Relaxed structures: Sn2Ge3C

In Sn2Ge3C, one Ge atom in 18 (next to 1 Ge and 3 Sn) was replaced by Al, Si or Ga. All runs used one cell of 36 atoms, in which the atoms and the lattice relaxed.

Sn2Ge3C (Cm), relaxed in HSE06:
{"group": "Cm", "cell": {"a": 13.083, "b": 3.943, "c": 5.632, "beta": 114.96}, "sites": [["C", "2a", 0.3249, 0.5, 0.5873], ["Ge", "2a", 0.0059, 0.5, 0.2713], ["Ge", "2a", 0.1703, 0, 0.8966], ["Ge", "2a", 0.1889, 0.5, 0.6591], ["Sn", "2a", 0.3295, 0, 0.3819], ["Sn", "2a", 0.4804, 0.5, 0.9538]]}

Al substituting for Ge (next to 1 Ge and 3 Sn) in Sn2Ge3C (Cm), 1 in 18, relaxed in r2SCAN:
36
Lattice="-6.6312 -5.8549 0.0549 -6.6312 5.8549 0.0549 4.9073 0 -10.2763" pbc="T T T"
Ge -2.447 -3.868 -8.872
Ge -2.447 3.868 -8.872
Ge 1.72 -1.959 -8.81
Ge -4.946 0 -8.791
Al -2.507 0 -8.827
Ge 1.72 1.959 -8.81
Ge 1.268 0 -7.395
Ge -5.367 -1.936 -7.348
Ge -5.367 1.936 -7.348
Sn -7.862 -1.961 -6.462
Sn -1.256 0 -6.522
Sn -7.862 1.961 -6.462
C -1.695 -1.957 -5.39
C -8.334 0 -5.357
C -1.695 1.957 -5.39
Sn -3.898 -1.947 -5.141
Sn -10.536 0 -5.088
Sn -3.898 1.947 -5.141
Ge -4.898 -3.899 -3.743
Ge -0.734 -1.963 -3.663
Ge -4.904 0 -3.741
Ge -0.734 1.963 -3.663
Ge -4.898 3.899 -3.743
Ge -7.368 0 -3.618
Ge -1.174 0 -2.274
Ge -7.785 -1.948 -2.191
Ge -7.785 1.948 -2.191
Sn -3.67 0 -1.407
Sn -10.307 -1.941 -1.349
Sn -10.307 1.941 -1.349
C -4.123 -1.966 -0.293
C -4.123 1.966 -0.293
C -10.841 0 -0.241
Sn -6.311 -1.893 -0.012
Sn -13.017 0 0.045
Sn -6.311 1.893 -0.012

Al substituting for Ge (next to 1 Ge and 3 Sn) in Sn2Ge3C (Cm), 1 in 18, relaxed in PBEsol:
36
Lattice="-6.6209 -5.8244 0.0572 -6.6209 5.8244 0.0572 4.9033 0 -10.2678" pbc="T T T"
Ge -2.438 -3.839 -8.862
Ge -2.438 3.839 -8.862
Ge 1.721 -1.949 -8.808
Ge -4.944 0 -8.791
Al -2.507 0 -8.803
Ge 1.721 1.949 -8.808
Ge 1.267 0 -7.388
Ge -5.358 -1.924 -7.337
Ge -5.358 1.924 -7.337
Sn -7.85 -1.951 -6.451
Sn -1.248 0 -6.506
Sn -7.85 1.951 -6.451
C -1.688 -1.947 -5.388
C -8.321 0 -5.357
C -1.688 1.947 -5.388
Sn -3.881 -1.934 -5.142
Sn -10.511 0 -5.085
Sn -3.881 1.934 -5.142
Ge -4.893 -3.875 -3.734
Ge -0.736 -1.956 -3.662
Ge -4.902 0 -3.728
Ge -0.736 1.956 -3.662
Ge -4.893 3.875 -3.734
Ge -7.364 0 -3.618
Ge -1.171 0 -2.269
Ge -7.773 -1.935 -2.178
Ge -7.773 1.935 -2.178
Sn -3.661 0 -1.4
Sn -10.292 -1.93 -1.339
Sn -10.292 1.93 -1.339
C -4.113 -1.954 -0.296
C -4.113 1.954 -0.296
C -10.829 0 -0.245
Sn -6.29 -1.87 -0.008
Sn -6.29 1.87 -0.008
Sn -12.996 0 0.053

Al substituting for Ge (next to 1 Ge and 3 Sn) in Sn2Ge3C (Cm), 1 in 18, relaxed in HSE06:
36
Lattice="-6.6231 -5.84 0.0559 -6.6231 5.84 0.0559 4.9028 0 -10.2654" pbc="T T T"
Ge -2.443 -3.853 -8.857
Ge -2.443 3.853 -8.857
Ge 1.714 -1.954 -8.804
Ge -4.946 0 -8.785
Al -2.507 0 -8.805
Ge 1.714 1.954 -8.804
Ge 1.267 0 -7.382
Ge -5.36 -1.93 -7.333
Ge -5.36 1.93 -7.333
Sn -1.254 0 -6.505
Sn -7.853 -1.957 -6.447
Sn -7.853 1.957 -6.447
C -1.694 -1.953 -5.385
C -8.326 0 -5.355
C -1.694 1.953 -5.385
Sn -3.886 -1.941 -5.132
Sn -10.516 0 -5.078
Sn -3.886 1.941 -5.132
Ge -4.887 -3.888 -3.742
Ge -0.732 -1.959 -3.662
Ge -4.894 0 -3.739
Ge -0.732 1.959 -3.662
Ge -4.887 3.888 -3.742
Ge -7.36 0 -3.619
Ge -1.173 0 -2.268
Ge -7.778 -1.941 -2.185
Ge -7.778 1.941 -2.185
Sn -3.666 0 -1.404
Sn -10.297 -1.936 -1.345
Sn -10.297 1.936 -1.345
C -4.118 -1.959 -0.298
C -4.118 1.959 -0.298
C -10.83 0 -0.246
Sn -6.294 -1.883 -0.017
Sn -12.995 0 0.046
Sn -6.294 1.883 -0.017

Si substituting for Ge (next to 1 Ge and 3 Sn) in Sn2Ge3C (Cm), 1 in 18, relaxed in r2SCAN:
36
Lattice="-6.5907 -5.9217 0.0395 -6.5907 5.9217 0.0395 4.8543 0 -10.1701" pbc="T T T"
Ge -2.447 -3.947 -8.812
Si -2.443 0 -8.814
Ge -2.447 3.947 -8.812
Ge 1.684 -1.972 -8.719
Ge -4.866 0 -8.69
Ge 1.684 1.972 -8.719
Ge -5.323 -1.969 -7.299
Ge 1.254 0 -7.333
Ge -5.323 1.969 -7.299
Sn -1.255 0 -6.493
Sn -7.828 -1.97 -6.436
Sn -7.828 1.97 -6.436
C -1.701 -1.974 -5.378
C -1.701 1.974 -5.378
C -8.294 0 -5.334
Sn -3.895 -1.976 -5.085
Sn -3.895 1.976 -5.085
Sn -10.489 0 -5.044
Ge -4.875 -3.947 -3.724
Ge -4.874 0 -3.725
Ge -4.875 3.947 -3.724
Ge -0.742 -1.972 -3.638
Ge -7.336 0 -3.593
Ge -0.742 1.972 -3.638
Ge -7.76 -1.976 -2.206
Ge -1.164 0 -2.245
Ge -7.76 1.976 -2.206
Sn -3.668 0 -1.385
Sn -10.263 -1.978 -1.345
Sn -10.263 1.978 -1.345
C -4.138 -1.97 -0.284
C -4.138 1.97 -0.284
C -10.709 0 -0.246
Sn -6.334 -1.954 0.015
Sn -12.903 0 0.044
Sn -6.334 1.954 0.015

Si substituting for Ge (next to 1 Ge and 3 Sn) in Sn2Ge3C (Cm), 1 in 18, relaxed in PBEsol:
36
Lattice="-6.5788 -5.8959 0.0449 -6.5788 5.8959 0.0449 4.854 0 -10.1601" pbc="T T T"
Ge -2.438 -3.93 -8.793
Si -2.432 0 -8.795
Ge -2.438 3.93 -8.793
Ge 1.684 -1.963 -8.714
Ge -4.85 0 -8.681
Ge 1.684 1.963 -8.714
Ge -5.309 -1.959 -7.283
Ge 1.254 0 -7.32
Ge -5.309 1.959 -7.283
Sn -1.25 0 -6.476
Sn -7.81 -1.962 -6.413
Sn -7.81 1.962 -6.413
C -1.693 -1.966 -5.377
C -1.693 1.966 -5.377
C -8.274 0 -5.327
Sn -3.875 -1.967 -5.08
Sn -3.875 1.967 -5.08
Sn -10.456 0 -5.032
Ge -4.865 -3.93 -3.708
Ge -4.864 0 -3.709
Ge -4.865 3.93 -3.708
Ge -0.742 -1.963 -3.638
Ge -7.324 0 -3.588
Ge -0.742 1.963 -3.638
Ge -7.747 -1.967 -2.194
Ge -1.162 0 -2.237
Ge -7.747 1.967 -2.194
Sn -3.661 0 -1.371
Sn -10.244 -1.97 -1.325
Sn -10.244 1.97 -1.325
C -4.13 -1.96 -0.286
C -4.13 1.96 -0.286
C -10.687 0 -0.243
Sn -6.314 -1.945 0.018
Sn -6.314 1.945 0.018
Sn -12.87 0 0.052

Si substituting for Ge (next to 1 Ge and 3 Sn) in Sn2Ge3C (Cm), 1 in 18, relaxed in HSE06:
36
Lattice="-6.5809 -5.9088 0.0374 -6.5809 5.9088 0.0374 4.8439 0 -10.1547" pbc="T T T"
Ge -2.444 -3.938 -8.8
Si -2.438 0 -8.803
Ge -2.444 3.938 -8.8
Ge 1.674 -1.968 -8.71
Ge -4.864 0 -8.684
Ge 1.674 1.968 -8.71
Ge -5.317 -1.964 -7.286
Ge 1.249 0 -7.318
Ge -5.317 1.964 -7.286
Sn -1.259 0 -6.481
Sn -7.822 -1.966 -6.426
Sn -7.822 1.966 -6.426
C -1.702 -1.97 -5.377
C -1.702 1.97 -5.377
C -8.285 0 -5.334
Sn -3.884 -1.971 -5.078
Sn -3.884 1.971 -5.078
Sn -10.468 0 -5.04
Ge -4.866 -3.939 -3.721
Ge -4.865 0 -3.722
Ge -4.866 3.939 -3.721
Ge -0.746 -1.967 -3.637
Ge -7.331 0 -3.595
Ge -0.746 1.967 -3.637
Ge -7.75 -1.971 -2.201
Ge -1.163 0 -2.238
Ge -7.75 1.971 -2.201
Sn -3.666 0 -1.381
Sn -10.252 -1.974 -1.343
Sn -10.252 1.974 -1.343
C -4.134 -1.965 -0.289
C -10.694 0 -0.254
C -4.134 1.965 -0.289
Sn -6.318 -1.949 0.015
Sn -12.877 0 0.041
Sn -6.318 1.949 0.015

Ga substituting for Ge (next to 1 Ge and 3 Sn) in Sn2Ge3C (Cm), 1 in 18, relaxed in r2SCAN:
36
Lattice="-6.621 -5.8558 0.0551 -6.621 5.8558 0.0551 4.9001 0 -10.264" pbc="T T T"
Ge -2.445 -3.875 -8.863
Ge -2.445 3.875 -8.863
Ge 1.716 -1.955 -8.798
Ge -4.907 0 -8.771
Ga -2.493 0 -8.819
Ge 1.716 1.955 -8.798
Ge 1.266 0 -7.384
Ge -5.353 -1.938 -7.34
Ge -5.353 1.938 -7.34
Sn -7.85 -1.959 -6.458
Sn -1.259 0 -6.537
Sn -7.85 1.959 -6.458
C -1.695 -1.954 -5.395
C -8.32 0 -5.353
C -1.695 1.954 -5.395
Sn -3.894 -1.949 -5.134
Sn -10.518 0 -5.079
Sn -3.894 1.949 -5.134
Ge -4.891 -3.901 -3.736
Ge -0.734 -1.959 -3.666
Ge -4.895 0 -3.736
Ge -0.734 1.959 -3.666
Ge -4.891 3.901 -3.736
Ge -7.358 0 -3.613
Ge -1.169 0 -2.269
Ge -7.775 -1.952 -2.192
Ge -7.775 1.952 -2.192
Sn -3.667 0 -1.401
Sn -10.291 -1.946 -1.343
Sn -10.291 1.946 -1.343
C -4.129 -1.96 -0.286
C -4.129 1.96 -0.286
C -10.8 0 -0.232
Sn -6.319 -1.89 0.001
Sn -12.981 0 0.048
Sn -6.319 1.89 0.001

Ga substituting for Ge (next to 1 Ge and 3 Sn) in Sn2Ge3C (Cm), 1 in 18, relaxed in PBEsol:
36
Lattice="-6.6106 -5.8263 0.0575 -6.6106 5.8263 0.0575 4.8962 0 -10.2562" pbc="T T T"
Ge -2.436 -3.849 -8.853
Ge -2.436 3.849 -8.853
Ge 1.715 -1.946 -8.796
Ge -4.902 0 -8.769
Ga -2.49 0 -8.799
Ge 1.715 1.946 -8.796
Ge 1.266 0 -7.375
Ge -5.344 -1.927 -7.329
Ge -5.344 1.927 -7.329
Sn -1.253 0 -6.524
Sn -7.837 -1.95 -6.447
Sn -7.837 1.95 -6.447
C -1.689 -1.944 -5.395
C -8.306 0 -5.352
C -1.689 1.944 -5.395
Sn -3.878 -1.937 -5.134
Sn -10.492 0 -5.075
Sn -3.878 1.937 -5.134
Ge -4.886 -3.879 -3.725
Ge -0.737 -1.951 -3.666
Ge -4.893 0 -3.723
Ge -0.737 1.951 -3.666
Ge -4.886 3.879 -3.725
Ge -7.353 0 -3.612
Ge -1.165 0 -2.263
Ge -7.762 -1.941 -2.18
Ge -7.762 1.941 -2.18
Sn -3.659 0 -1.393
Sn -10.276 -1.937 -1.332
Sn -10.276 1.937 -1.332
C -4.12 -1.949 -0.289
C -4.12 1.949 -0.289
C -10.784 0 -0.234
Sn -6.3 -1.87 0.004
Sn -6.3 1.87 0.004
Sn -12.956 0 0.055

Ga substituting for Ge (next to 1 Ge and 3 Sn) in Sn2Ge3C (Cm), 1 in 18, relaxed in HSE06:
36
Lattice="-6.6147 -5.8416 0.0562 -6.6147 5.8416 0.0562 4.8972 0 -10.2553" pbc="T T T"
Ge -2.441 -3.859 -8.85
Ge -2.441 3.859 -8.85
Ge 1.71 -1.952 -8.794
Ge -4.916 0 -8.765
Ga -2.496 0 -8.797
Ge 1.71 1.952 -8.794
Ge 1.268 0 -7.372
Ge -5.35 -1.933 -7.325
Ge -5.35 1.933 -7.325
Sn -1.254 0 -6.518
Sn -7.844 -1.956 -6.444
Sn -7.844 1.956 -6.444
C -1.694 -1.95 -5.39
C -8.314 0 -5.351
C -1.694 1.95 -5.39
Sn -3.883 -1.943 -5.126
Sn -10.501 0 -5.069
Sn -3.883 1.943 -5.126
Ge -4.88 -3.891 -3.736
Ge -0.732 -1.955 -3.665
Ge -4.886 0 -3.735
Ge -0.732 1.955 -3.665
Ge -4.88 3.891 -3.736
Ge -7.351 0 -3.615
Ge -1.168 0 -2.264
Ge -7.77 -1.945 -2.187
Ge -7.77 1.945 -2.187
Sn -3.663 0 -1.399
Sn -10.285 -1.94 -1.339
Sn -10.285 1.94 -1.339
C -4.123 -1.955 -0.292
C -4.123 1.955 -0.292
C -10.795 0 -0.237
Sn -6.301 -1.881 -0.008
Sn -12.965 0 0.049
Sn -6.301 1.881 -0.008
